VMn2 (I4/mmm)

This crystal was derived from VMo2 (I4/mmm) by replacing Mo by Mn.

How was it computed?
r2SCAN: meta-GGA DFT (our DFT code), gave the structure
HSE06: hybrid DFT (our DFT code), relaxed for itself
PBEsol: plane-wave DFT (our DFT code), relaxed for itself

Computing times, on virtual CPUs of a shared AMD EPYC server
Method | k-points | One run
r2SCAN (our DFT code) | 12×12×12 | 29 s on 1 CPU
r2SCAN (VASP) | 12×12×12 | not given
PBEsol (our DFT code) | 12×12×12 | 23 s on 1 CPU
r2SCAN (our DFT code, second run) | 12×12×12 | 15 s on 1 CPU
HSE06 (our DFT code) | 10×10×10 | 41 s on 2 CPUs
HISS (our DFT code) | 10×10×10 | 39 s on 2 CPUs
RPA@r2SCAN (VASP) | n/a | not given
One run is the wall time to compute the 3-atom cell from scratch, at fixed geometry with those k-points, plus any analysis of its bands, orbitals and charges, which differs between methods. The RPA's time for a cell covers about twenty starts of its program, on the primitive cell and several k-meshes, which count as one run.

The properties listed below are for a state with no moment on Mn. The formation energy's elemental references include antiferromagnetic fcc Mn. HSE06 tends to make a metal's bands too wide and its moments too large, so a GGA is often nearer to measurement. The density of states is a broadened average over interpolated bands, and can be 20% or more from the value at the Fermi level itself.

Where are the atoms?
data_VMn2
_symmetry_space_group_name_H-M 'I4/mmm'
_symmetry_Int_Tables_number 139
_cell_length_a 2.824
_cell_length_b 2.824
_cell_length_c 8.481
_cell_angle_alpha 90
_cell_angle_beta 90
_cell_angle_gamma 90
loop_
_atom_site_label
_atom_site_fract_x
_atom_site_fract_y
_atom_site_fract_z
V1 0 0 0
Mn1 0 0 0.3346

What does the calculation predict?
Property | r2SCAN | HSE06 | PBEsol
Formation energy (eV/atom) | 0.133 | n/a | −0.139
Volume per atom (Å³) | 11.28 | 11.18 | 11.10
Bulk modulus (GPa) | n/a | 261 | 275
Density of states at E_F (states/eV per atom) | 1.06 | 0.77 | 1.15
Shear modulus (GPa) | n/a | 155 | 122
Debye temperature from elasticity (K) | n/a | 652 | 582

It has no band gap in r2SCAN, and the states at the Fermi level are mainly Mn d. It has none in HSE06 or HISS either. The machine-learned potential PET-OMat-S disagrees on the bulk modulus, giving 192 GPa.

What is known of its stability?
At 0 K, r2SCAN finds no imaginary vibration at the zone centre. In r2SCAN it is unstable against its elements. The RPA's numerical error is about 5 meV per atom in a crystal with a clear gap and 15 in one without, or at times three times that, so it doesn't resolve smaller differences. Its formation energies count from magnetic elements whose own energies can be 0.1 to 0.2 eV per atom off. In RPA@r2SCAN (VASP), at the r2SCAN geometry, this crystal's formation energy from the elements is −0.110 eV/atom.